Co4PtCu (P-6)

This crystal was modelled from Co4NiCu (P-6; itself made from Co by substitution) by replacing Ni by Pt.

PBEsol: plane-wave DFT (VASP), gave the structure
HSE06: hybrid DFT (our DFT code), at the PBEsol geometry

Computing times, on virtual CPUs of a shared AMD EPYC server
Method | k-points | One run
PBEsol (VASP) | 10×10×9 | not given
r2SCAN+SOC (VASP) | 10×10×9 | not given
r2SCAN (our DFT code) | 10×10×9 | 1.7 min on 1 CPU
HSE06 (our DFT code) | 8×8×7 | 65 s on 8 CPUs
HSEsol (our DFT code) | 8×8×7 | 65 s on 8 CPUs
PBEsol+DMFT (w2dynamics) | 12×14×14 | not given
One run is the wall time to compute the 6-atom cell from scratch, at fixed geometry with those k-points, plus any analysis of its bands, orbitals and charges, which differs between methods. DMFT's k-points and times are for primitive cells, which can have fewer atoms, and one run covers its bands and all the iterations of its loop.

The anisotropy is the energy with the spins across an axis, as a mean over such directions, less that with them along it. Here that axis is the crystal's main axis of symmetry. It is the spin-orbit part alone, with no dipolar or shape energy, for a perfectly ordered crystal at 0 K, from the magnetic force theorem on a finer k-mesh than the one listed (in the first method, 17×17×16). In tests on 17 metals, PBEsol gave the measured sign for 16, but came within a factor of two for only 10. HSE06 tends to make a metal's bands too wide and its moments too large, so a GGA is often nearer to measurement. Bulk Co4PtCu was computed with parallel spins. At its relaxed geometry under PBEsol, the lower of two antiparallel starts ends about 125 meV per magnetic atom higher, and no other order was tried.

The crystal is hexagonal (P-6). Its primitive cell in POSCAR format:
Co4PtCu
1.0
4.3848 0 0
-2.1924 3.7974 0
0 0 4.1181
Co Pt Cu
4 1 1
Direct
0.6565 0.6567 0.5
0.3433 0.9997 0.5
0.0003 0.3435 0.5
0.3333 0.6667 0
0 0 0
0.6667 0.3333 0

At 0 K, PBEsol in our DFT code finds no imaginary vibration at the zone centre. In PBEsol it is unstable against its elements.

Property | Method and value
Formation energy (eV/atom) | PBEsol gives 0.031
Spin moment per atom (μB) | PBEsol gives 1.19, HSE06 gives 1.38
Volume per atom (Å³) | PBEsol gives 11.43
Magnetocrystalline anisotropy (positive for an easy axis), in meV/atom | PBEsol gives −0.048

It has no band gap in PBEsol, and the states at the Fermi level are mainly Co d. It has none in HSE06 or HSEsol either. r2SCAN in our DFT code disagrees on the magnetocrystalline anisotropy (positive for an easy axis), giving 0.221 meV/atom. Dynamical mean-field theory (PBEsol+DMFT in w2dynamics; U = 7.3 eV and J = 0.88 eV on Co d) describes the paramagnet at 600 K. Such results depend on U and J. The paramagnet is a metal whose quasiparticles are damped, so its mass enhancement is rough. It has a mass enhancement of 2.7 and unscreened d moments of up to 1.0 μB.